Relaxed structures: ZnGeN2

Biaxial strain was applied to ZnGeN2 in the (001) plane. Positive strain is tensile. Indices refer to the conventional cell of the ordered crystal (I-42d). The atoms and the rest of the lattice relaxed, so that the only stress is the imposed one.

ZnGeN2 (I-42d), relaxed in r2SCAN (VASP):
{"group": "I-42d", "cell": {"a": 4.557, "c": 8.755}, "sites": [["Ge", "4b", 0, 0, 0.5], ["N", "8d", 0.2177, 0.75, 0.625], ["Zn", "4a", 0, 0, 0]]}

ZnGeN2 (I-42d), relaxed in N12 (VASP):
{"group": "I-42d", "cell": {"a": 4.537, "c": 8.708}, "sites": [["Ge", "4b", 0, 0, 0.5], ["N", "8d", 0.216, 0.75, 0.625], ["Zn", "4a", 0, 0, 0]]}

ZnGeN2 (I-42d), relaxed in LDA (SIESTA):
{"group": "I-42d", "cell": {"a": 4.52, "c": 8.711}, "sites": [["Ge", "4b", 0, 0, 0.5], ["N", "8d", 0.2233, 0.75, 0.625], ["Zn", "4a", 0, 0, 0]]}

ZnGeN2 (I-42d), -1% biaxial strain in the (001) plane, relaxed in r2SCAN (VASP):
{"group": "I-42d", "cell": {"a": 4.512, "c": 8.851}, "sites": [["Ge", "4b", 0, 0, 0.5], ["N", "8d", 0.2184, 0.75, 0.625], ["Zn", "4a", 0, 0, 0]]}

ZnGeN2 (I-42d), -1% biaxial strain in the (001) plane, relaxed in PBEsol (Quantum ESPRESSO):
{"group": "I-42d", "cell": {"a": 4.495, "c": 8.861}, "sites": [["Ge", "4b", 0, 0, 0.5], ["N", "8d", 0.2206, 0.75, 0.625], ["Zn", "4a", 0, 0, 0]]}

ZnGeN2 (I-42d), -1% biaxial strain in the (001) plane, relaxed in N12 (VASP):
{"group": "I-42d", "cell": {"a": 4.492, "c": 8.805}, "sites": [["Ge", "4b", 0, 0, 0.5], ["N", "8d", 0.2167, 0.75, 0.625], ["Zn", "4a", 0, 0, 0]]}

ZnGeN2 (I-42d), -1% biaxial strain in the (001) plane, relaxed in LDA (SIESTA):
{"group": "I-42d", "cell": {"a": 4.475, "c": 8.813}, "sites": [["Ge", "4b", 0, 0, 0.5], ["N", "8d", 0.2239, 0.75, 0.625], ["Zn", "4a", 0, 0, 0]]}

ZnGeN2 (I-42d), -0.5% biaxial strain in the (001) plane, relaxed in r2SCAN (VASP):
{"group": "I-42d", "cell": {"a": 4.535, "c": 8.803}, "sites": [["Ge", "4b", 0, 0, 0.5], ["N", "8d", 0.2181, 0.75, 0.625], ["Zn", "4a", 0, 0, 0]]}

ZnGeN2 (I-42d), -0.5% biaxial strain in the (001) plane, relaxed in PBEsol (Quantum ESPRESSO):
{"group": "I-42d", "cell": {"a": 4.518, "c": 8.811}, "sites": [["Ge", "4b", 0, 0, 0.5], ["N", "8d", 0.2203, 0.75, 0.625], ["Zn", "4a", 0, 0, 0]]}

ZnGeN2 (I-42d), -0.5% biaxial strain in the (001) plane, relaxed in N12 (VASP):
{"group": "I-42d", "cell": {"a": 4.514, "c": 8.757}, "sites": [["Ge", "4b", 0, 0, 0.5], ["N", "8d", 0.2163, 0.75, 0.625], ["Zn", "4a", 0, 0, 0]]}

ZnGeN2 (I-42d), -0.5% biaxial strain in the (001) plane, relaxed in LDA (SIESTA):
{"group": "I-42d", "cell": {"a": 4.498, "c": 8.762}, "sites": [["Ge", "4b", 0, 0, 0.5], ["N", "8d", 0.2236, 0.75, 0.625], ["Zn", "4a", 0, 0, 0]]}

ZnGeN2 (I-42d), +0.5% biaxial strain in the (001) plane, relaxed in r2SCAN (VASP):
{"group": "I-42d", "cell": {"a": 4.58, "c": 8.706}, "sites": [["Ge", "4b", 0, 0, 0.5], ["N", "8d", 0.2174, 0.75, 0.625], ["Zn", "4a", 0, 0, 0]]}

ZnGeN2 (I-42d), +0.5% biaxial strain in the (001) plane, relaxed in PBEsol (Quantum ESPRESSO):
{"group": "I-42d", "cell": {"a": 4.563, "c": 8.711}, "sites": [["Ge", "4b", 0, 0, 0.5], ["N", "8d", 0.2196, 0.75, 0.625], ["Zn", "4a", 0, 0, 0]]}

ZnGeN2 (I-42d), +0.5% biaxial strain in the (001) plane, relaxed in N12 (VASP):
{"group": "I-42d", "cell": {"a": 4.56, "c": 8.66}, "sites": [["Ge", "4b", 0, 0, 0.5], ["N", "8d", 0.2157, 0.75, 0.625], ["Zn", "4a", 0, 0, 0]]}

ZnGeN2 (I-42d), +0.5% biaxial strain in the (001) plane, relaxed in LDA (SIESTA):
{"group": "I-42d", "cell": {"a": 4.543, "c": 8.66}, "sites": [["Ge", "4b", 0, 0, 0.5], ["N", "8d", 0.223, 0.75, 0.625], ["Zn", "4a", 0, 0, 0]]}

ZnGeN2 (I-42d), +1% biaxial strain in the (001) plane, relaxed in r2SCAN (VASP):
{"group": "I-42d", "cell": {"a": 4.603, "c": 8.656}, "sites": [["Ge", "4b", 0, 0, 0.5], ["N", "8d", 0.2171, 0.75, 0.625], ["Zn", "4a", 0, 0, 0]]}

ZnGeN2 (I-42d), +1% biaxial strain in the (001) plane, relaxed in PBEsol (Quantum ESPRESSO):
{"group": "I-42d", "cell": {"a": 4.586, "c": 8.66}, "sites": [["Ge", "4b", 0, 0, 0.5], ["N", "8d", 0.2193, 0.75, 0.625], ["Zn", "4a", 0, 0, 0]]}

ZnGeN2 (I-42d), +1% biaxial strain in the (001) plane, relaxed in N12 (VASP):
{"group": "I-42d", "cell": {"a": 4.582, "c": 8.61}, "sites": [["Ge", "4b", 0, 0, 0.5], ["N", "8d", 0.2153, 0.75, 0.625], ["Zn", "4a", 0, 0, 0]]}

ZnGeN2 (I-42d), +1% biaxial strain in the (001) plane, relaxed in LDA (SIESTA):
{"group": "I-42d", "cell": {"a": 4.566, "c": 8.608}, "sites": [["Ge", "4b", 0, 0, 0.5], ["N", "8d", 0.2227, 0.75, 0.625], ["Zn", "4a", 0, 0, 0]]}

ZnGeN2 (I-42d), +1% biaxial strain in the (001) plane, other dimensions held, relaxed in r2SCAN (VASP):
{"group": "I-42d", "cell": {"a": 4.603, "c": 8.755}, "sites": [["Ge", "4b", 0, 0, 0.5], ["N", "8d", 0.2168, 0.75, 0.625], ["Zn", "4a", 0, 0, 0]]}

ZnGeN2 (I-42d), +1% biaxial strain in the (001) plane, other dimensions held, relaxed in PBEsol (Quantum ESPRESSO):
{"group": "I-42d", "cell": {"a": 4.586, "c": 8.761}, "sites": [["Ge", "4b", 0, 0, 0.5], ["N", "8d", 0.219, 0.75, 0.625], ["Zn", "4a", 0, 0, 0]]}

ZnGeN2 (I-42d), +1% biaxial strain in the (001) plane, other dimensions held, relaxed in N12 (VASP):
{"group": "I-42d", "cell": {"a": 4.582, "c": 8.708}, "sites": [["Ge", "4b", 0, 0, 0.5], ["N", "8d", 0.215, 0.75, 0.625], ["Zn", "4a", 0, 0, 0]]}

ZnGeN2 (I-42d), +1% biaxial strain in the (001) plane, other dimensions held, relaxed in LDA (SIESTA):
{"group": "I-42d", "cell": {"a": 4.566, "c": 8.711}, "sites": [["Ge", "4b", 0, 0, 0.5], ["N", "8d", 0.2225, 0.75, 0.625], ["Zn", "4a", 0, 0, 0]]}
